Orthorhombic Ta3MoSi3Ge from first principles

This crystal was derived from Ti3MoSi3Ge (Pm; itself made from TiSi by substitution) by replacing Ti by Ta.

How was it computed?
The geometry is from r2SCAN (VASP, 500 eV cutoff) under symmetry constraints. Values from PBEsol (GPAW) and the machine-learned potential PET-OMat-S follow a separate relaxation.

Computing times, on virtual CPUs of a shared Intel Xeon server
Method | k-points | One run
r2SCAN (VASP) | 8×10×5 | not given
r2SCAN (GPAW) | 8×10×5 | 3.4 min on 8 CPUs
PBEsol (GPAW) | 8×10×5 | 2.6 min on 6 CPUs
rSCAN (VASP) | 8×10×5 | not given
PET-OMat-S | n/a | under 1 s on 1 CPU
One run is the wall time to compute the 8-atom cell from scratch, at fixed geometry with those k-points, plus any analysis of its bands, orbitals and charges, which differs between methods.

A machine-learned potential finds that this structure, once disturbed, distorts and gains at least 250 meV per atom. The density of states is a broadened average over interpolated bands, and can be 20% or more from the value at the Fermi level itself.

Where are the atoms?
{"space_group": "Pmm2 (No. 25)", "abc_angstrom": [3.464, 4.677, 7.676], "angles": [90, 90, 90], "sites": [["Si", "1a", 0, 0, 0.7507], ["Si", "1d", 0.5, 0.5, 0.2461], ["Si", "1d", 0.5, 0.5, 0.7554], ["Ta", "1b", 0, 0.5, 0.5014], ["Ta", "1c", 0.5, 0, 0.5064], ["Ta", "1c", 0.5, 0, 0.9923], ["Ge", "1a", 0, 0, 0.2478], ["Mo", "1b", 0, 0.5, 0.9999]]}

What is known of its stability?
At 0 K, PET-OMat-S finds it unstable, with imaginary vibration at the zone centre (down to 122i cm⁻¹).

What does the calculation predict?
Property | r2SCAN | PBEsol | PET-OMat-S
Formation energy (eV/atom) | −0.098 | −0.194 | −0.117
Volume per atom (Å³) | 15.55 | 15.37 | 15.82
Density of states at E_F (states/eV per atom) | 0.49 | 0.52 | n/a

It has no band gap in r2SCAN, and the states at the Fermi level are mainly Ta d and Mo d.